Relaxed structures: Mg2SnGeO6

In Mg2SnGeO6, every Sn atom was replaced by Si, Ti, Zr or Hf. Each began in the structure of Mg2SnGeO6, and the atoms and the lattice relaxed within its symmetry.

Mg2ZrGeO6 (R3), relaxed in PBE (Quantum ESPRESSO):
{"group": "R3", "cell": {"a": 5.205, "c": 13.966}, "sites": [["Ge", "3a", 0, 0, 0.8516], ["Mg", "3a", 0, 0, 0.3549], ["Mg", "3a", 0, 0, 0.6419], ["O", "9b", 0.0412, 0.3384, 0.9151], ["O", "9b", 0.0495, 0.6777, 0.422], ["Zr", "3a", 0, 0, 0.1404]]}

Mg2HfGeO6 (R3), relaxed in PBE (Quantum ESPRESSO):
{"group": "R3", "cell": {"a": 5.193, "c": 14.016}, "sites": [["Ge", "3a", 0, 0, 0.1496], ["Hf", "3a", 0, 0, 0.8563], ["Mg", "3a", 0, 0, 0.3575], ["Mg", "3a", 0, 0, 0.6435], ["O", "9b", 0.0056, 0.3738, 0.4191], ["O", "9b", 0.007, 0.713, 0.2453]]}
